Pb3Hg3SeTe2S3 (Cm)

Pb3Hg3SeTe2S3 was derived from Pb3Cd3SeTe5 (Cm; itself made from PbTe by substitution) by replacing Cd by Hg, then replacing 60% of the Te by S in an ordered pattern.

r2SCAN: meta-GGA DFT (VASP), gave the structure
HSE06: hybrid DFT (VASP), at the r2SCAN geometry
PBEsol: plane-wave DFT (VASP), relaxed for itself

Computing times, on virtual CPUs of a shared Intel Xeon server
Method | k-points | One run
r2SCAN (VASP) | 6×3×6 | not given
r2SCAN (GPAW) | 6×3×6 | 36 min on 8 CPUs
PBEsol (VASP) | 6×3×6 | not given
GLLB-SC (GPAW) | 6×3×6 | 4.8 min on 6 CPUs
MS0 (VASP) | 6×3×6 | not given
HSE06 (VASP) | 3×2×3 | not given
MN12-SX (VASP) | 3×2×3 | not given
One run is the wall time to compute the 12-atom cell from scratch, at fixed geometry with those k-points, plus any analysis of its bands, orbitals and charges, which differs between methods.

Spin-orbit coupling is left out of the properties listed below, though the crystal holds Hg, Pb and Te. The formation energy's elemental references include the S8 molecule.

The crystal is monoclinic (Cm). Its primitive cell in POSCAR format:
Pb3Hg3SeTe2S3
1.0
0 4.346 0
-1.8782 0 10.9583
7.8911 -2.173 -0.4086
Se Hg S Te Pb
1 3 3 2 3
Direct
0.6973 0.8357 0.3947
0.1976 0.6958 0.3951
0.1489 0.072 0.2978
0.8587 0.01 0.7174
0.9956 0.9223 0.9912
0.0389 0.554 0.0777
0.3164 0.1114 0.6329
0.623 0.2347 0.2461
0.3171 0.547 0.6341
0.8093 0.3544 0.6185
0.4919 0.4019 0.9838
0.5054 0.761 0.0107

Property | Method and value
Band gap (eV) | r2SCAN gives 0.75, HSE06 gives 1.11, PBEsol gives 0.38
Formation energy (eV/atom) | r2SCAN gives −0.282, PBEsol gives −0.195
Volume per atom (Å³) | r2SCAN gives 31.04, PBEsol gives 29.46
Harmonic-mean electron mass (m_e) | r2SCAN gives 0.189, PBEsol gives 0.178

At 0 K, the machine-learned potential PET-OMAD-S finds a vibration that is very soft or unstable. Its r2SCAN energy of mixing from Pb3Hg3SeTe5 and Pb3Hg3SeS5 in the Cm structure is +36 meV/atom.